Crystal record: Ba4LiZn3Ge4 (I-42m)

This crystal was built from BaMgGe (P4/nmm) by replacing 75% of the Mg by Zn in an ordered pattern, then replacing Mg by Li.

We optimised the atoms and lattice with plane-wave r2SCAN in our DFT code, keeping the symmetry. For comparison we relaxed it with the hybrid HSEsol (our DFT code), PBEsol (our DFT code) and the machine-learned potential PET-OMat-S.

Computing times, on virtual CPUs of a shared AMD EPYC server
Method | k-points | One run
r2SCAN (our DFT code) | 5×5×5 | 82 s on 1 CPU
PBEsol (our DFT code) | 5×5×5 | 48 s on 1 CPU
MS2 (VASP) | 5×5×5 | not given
HSEsol (our DFT code) | 5×5×5 | 83 s on 8 CPUs
PET-OMat-S | n/a | under 1 s on 1 CPU
One run is the wall time to compute the 12-atom cell from scratch, at fixed geometry with those k-points, plus any analysis of its bands, orbitals and charges, which differs between methods.

HSEsol tends to make a metal's bands too wide and its moments too large, so a GGA is often nearer to measurement. HSEsol is HSE06's screened hybrid on PBEsol in place of PBE. The density of states is a broadened average over interpolated bands, and can be 20% or more from the value at the Fermi level itself.

data_Ba4LiZn3Ge4
_symmetry_space_group_name_H-M 'I-42m'
_symmetry_Int_Tables_number 121
_cell_length_a 6.465
_cell_length_b 6.465
_cell_length_c 15.356
_cell_angle_alpha 90
_cell_angle_beta 90
_cell_angle_gamma 90
loop_
_atom_site_label
_atom_site_fract_x
_atom_site_fract_y
_atom_site_fract_z
Zn1 0 0.5 0
Li1 0 0 0
Zn2 0 0 0.5
Ge1 0.2434 0.2434 0.4055
Ba1 0.2488 0.2488 0.1574

Property | r2SCAN | HSEsol | PBEsol | PET-OMat-S
Formation energy (eV/atom) | −0.558 | n/a | −0.515 | −0.477
Volume per atom (Å³) | 26.74 | 25.94 | 25.59 | 27.40
Bulk modulus (GPa) | n/a | n/a | 32 | 30
Density of states within 0.4 eV of E_F (states/eV per atom) | 0.33 | 0.28 | 0.36 | n/a
Shear modulus (GPa) | n/a | n/a | 21 | 20
Debye temperature from elasticity (K) | n/a | n/a | 218 | 213
Highest phonon at Γ (cm⁻¹) | 350 | n/a | 356 | 347

It has no band gap in r2SCAN, and the states at the Fermi level are mainly Ge p. It has none in HSEsol either.

At 0 K, r2SCAN finds no imaginary vibration at the zone centre.